Relaxed structures: CePdSb2

One point defect at a time was put into CePdSb2: Pd vacancy; Ce vacancy; Pd-on-Ce antisite. The perfect cell has 32 atoms. Its lattice was held, and the atoms relaxed.

CePdSb2 (P4/nmm), relaxed in TM (VASP):
{"group": "P4/nmm", "origin": 2, "cell": {"a": 4.361, "c": 9.676}, "sites": [["Ce", "2c", 0.25, 0.25, 0.2461], ["Pd", "2a", 0.25, 0.75, 0], ["Sb", "2b", 0.25, 0.75, 0.5], ["Sb", "2c", 0.25, 0.25, 0.8311]]}

A neutral Pd vacancy in CePdSb2 (P4/nmm), 32-atom cell, relaxed in r2SCAN (our DFT code):
{"group": "I-4m2", "cell": {"a": 8.832, "c": 19.77}, "sites": [["Ce", "8i", 0, 0.2482, 0.8777], ["Ce", "8i", 0, 0.254, 0.3773], ["Pd", "2b", 0, 0, 0.5], ["Pd", "4f", 0, 0.5, 0.5017], ["Pd", "8g", 0.2471, 0.2471, 0.5], ["Sb", "2c", 0, 0.5, 0.25], ["Sb", "2d", 0, 0.5, 0.75], ["Sb", "4e", 0, 0, 0.2504], ["Sb", "8h", 0.2491, 0.2509, 0.25], ["Sb", "8i", 0, 0.243, 0.0758], ["Sb", "8i", 0, 0.2486, 0.582]]}

A neutral Pd vacancy in CePdSb2 (P4/nmm), 32-atom cell, relaxed in PBEsol (our DFT code):
{"group": "I-4m2", "cell": {"a": 8.74, "c": 19.316}, "sites": [["Ce", "8i", 0, 0.2483, 0.8782], ["Ce", "8i", 0, 0.2541, 0.3779], ["Pd", "2b", 0, 0, 0.5], ["Pd", "4f", 0, 0.5, 0.5016], ["Pd", "8g", 0.2453, 0.2453, 0.5], ["Sb", "2c", 0, 0.5, 0.25], ["Sb", "2d", 0, 0.5, 0.75], ["Sb", "4e", 0, 0, 0.2504], ["Sb", "8h", 0.2489, 0.2511, 0.25], ["Sb", "8i", 0, 0.242, 0.0778], ["Sb", "8i", 0, 0.2488, 0.5858]]}
